Relaxed structures: HgZnSe2

Biaxial strain was applied to HgZnSe2 in the (11-20) plane. Positive strain is tensile. Indices refer to the conventional cell of the ordered crystal (R3m). On the cubic axes of the simpler crystal in which Zn and Hg aren't told apart, (11-20) is of the type {110}. The atoms and the rest of the lattice relaxed, so that the only stress is the imposed one.

HgZnSe2 (R3m), +0.8% biaxial strain in the (11-20) plane, relaxed in PBE (GPAW):
{"group": "Cm", "cell": {"a": 7.382, "b": 4.198, "c": 7.441, "beta": 109.31}, "sites": [["Hg", "2a", 0.0008, 0, 0.0086], ["Se", "2a", 0.1177, 0.5, 0.8515], ["Se", "2a", 0.1318, 0, 0.3916], ["Zn", "2a", 0.4997, 0, 0.4983]]}

HgZnSe2 (R3m), +1.6% biaxial strain in the (11-20) plane, relaxed in PBE (GPAW):
{"group": "Cm", "cell": {"a": 7.441, "b": 4.17, "c": 7.501, "beta": 109.31}, "sites": [["Hg", "2a", 0.4991, 0.5, 0.009], ["Se", "2a", 0.118, 0.5, 0.851], ["Se", "2a", 0.1326, 0, 0.3908], ["Zn", "2a", 0.0003, 0.5, 0.4991]]}

HgZnSe2 (R3m), +2.4% biaxial strain in the (11-20) plane, relaxed in PBE (GPAW):
{"group": "Cm", "cell": {"a": 7.499, "b": 4.143, "c": 7.56, "beta": 109.31}, "sites": [["Hg", "2a", 0.0023, 0, 0.9906], ["Se", "2a", 0.3669, 0.5, 0.61], ["Se", "2a", 0.3816, 0, 0.1493], ["Zn", "2a", 0.4991, 0, 0.5001]]}

HgZnSe2 (R3m), +2.4% biaxial strain in the (11-20) plane, other dimensions held, relaxed in PBE (GPAW):
{"group": "Cm", "cell": {"a": 7.499, "b": 4.228, "c": 7.56, "beta": 109.31}, "sites": [["Hg", "2a", 0.0002, 0, 0.9923], ["Se", "2a", 0.3684, 0.5, 0.6094], ["Se", "2a", 0.3819, 0, 0.148], ["Zn", "2a", 0.4995, 0, 0.5003]]}
